Relaxed structures: In4TeSe2S

Biaxial strain was applied to In4TeSe2S in the (001) plane. Positive strain is tensile. Indices refer to the conventional cell of the ordered crystal (Fmm2). The atoms and the rest of the lattice relaxed, so that the only stress is the imposed one.

In4TeSe2S (Fmm2), -1.5% biaxial strain in the (001) plane, relaxed in LDA (VASP):
{"group": "Fmm2", "cell": {"a": 6.567, "b": 11.027, "c": 11.301}, "sites": [["In", "8b", 0.25, 0.25, 0.2504], ["In", "8d", 0.2486, 0, 0.0077], ["S", "4a", 0, 0, 0.6708], ["Se", "8c", 0, 0.1836, 0.0022], ["Te", "4a", 0, 0, 0.3088]]}

In4TeSe2S (Fmm2), -3% biaxial strain in the (001) plane, relaxed in LDA (VASP):
{"group": "Fmm2", "cell": {"a": 6.467, "b": 10.86, "c": 11.439}, "sites": [["In", "8b", 0.25, 0.25, 0.249], ["In", "8d", 0.2494, 0, 0.0077], ["S", "4a", 0, 0, 0.6708], ["Se", "8c", 0, 0.1869, 0.003], ["Te", "4a", 0, 0, 0.3098]]}

In4TeSe2S (Fmm2), -4.5% biaxial strain in the (001) plane, relaxed in LDA (VASP):
{"group": "Fmm2", "cell": {"a": 6.367, "b": 10.692, "c": 11.603}, "sites": [["In", "8b", 0.25, 0.25, 0.2527], ["In", "8d", 0.2498, 0, 0.4921], ["S", "4a", 0, 0, 0.3294], ["Se", "8c", 0, 0.19, 0.9961], ["Te", "4a", 0, 0, 0.6887]]}

In4TeSe2S (Fmm2), -4.5% biaxial strain in the (001) plane, other dimensions held, relaxed in LDA (VASP):
{"group": "Fmm2", "cell": {"a": 6.367, "b": 10.692, "c": 11.169}, "sites": [["In", "8b", 0.25, 0.25, 0.2506], ["In", "8d", 0.2491, 0, 0.9918], ["S", "4a", 0, 0, 0.3239], ["Se", "8c", 0, 0.1906, 0.9985], ["Te", "4a", 0, 0, 0.6943]]}
